Computed properties of La4Ag6CuNi (Fmm2)

This crystal was derived from La2Ag3Cu (Pmm2) by replacing 50% of the Cu by Ni in an ordered pattern.

Structure relaxed by r2SCAN in our DFT code. Also run on that structure: the hybrid HSE06 (our DFT code). Relaxed separately: PBEsol (our DFT code) and the machine-learned potential MACE-MPA-0.

Computing times, on virtual CPUs of a shared AMD EPYC server
Method | k-points | One run
r2SCAN (our DFT code) | 5×5×5 | 2.7 min on 1 CPU
PBEsol (our DFT code) | 5×5×5 | 1.7 min on 1 CPU
OFR2 (VASP) | 5×5×5 | not given
LAK (VASP) | 5×5×5 | not given
HSE06 (our DFT code) | 5×5×5 | 5 min on 8 CPUs
MACE-MPA-0 | n/a | under 1 s on 1 CPU
One run is the wall time to compute the 12-atom cell from scratch, at fixed geometry with those k-points, plus any analysis of its bands, orbitals and charges, which differs between methods.

A machine-learned potential finds that this structure, once disturbed, distorts and gains at least 7 meV per atom. The properties listed below are for a state with no moment on Ni. HSE06 tends to make a metal's bands too wide and its moments too large, so a GGA is often nearer to measurement. The density of states is a broadened average over interpolated bands, and can be 20% or more from the value at the Fermi level itself.

{"space_group": "Fmm2 (No. 42)", "abc_angstrom": [7.549, 9.452, 15.9], "angles": [90, 90, 90], "sites": [["Ni", "4a", 0, 0, 0.0991], ["Cu", "4a", 0, 0, 0.5897], ["Ag", "4a", 0, 0, 0.9314], ["Ag", "4a", 0, 0, 0.4253], ["Ag", "8c", 0, 0.2534, 0.1671], ["Ag", "8c", 0, 0.2531, 0.3395], ["La", "8d", 0.245, 0, 0.2444], ["La", "8b", 0.25, 0.25, 0.0112]]}

Method | Formation energy (eV/atom) | Volume per atom (Å³) | Density of states within 0.4 eV of E_F (states/eV per atom)
r2SCAN | −0.247 | 23.63 | 0.69
HSE06 | n/a | n/a | 0.59
PBEsol | −0.226 | 22.51 | 0.73
MACE-MPA-0 | −0.270 | 24.15 | n/a

It has no band gap in r2SCAN. It has none in HSE06 either.

At 0 K, PBEsol finds it unstable, with imaginary vibration at the zone centre (down to 37i cm⁻¹).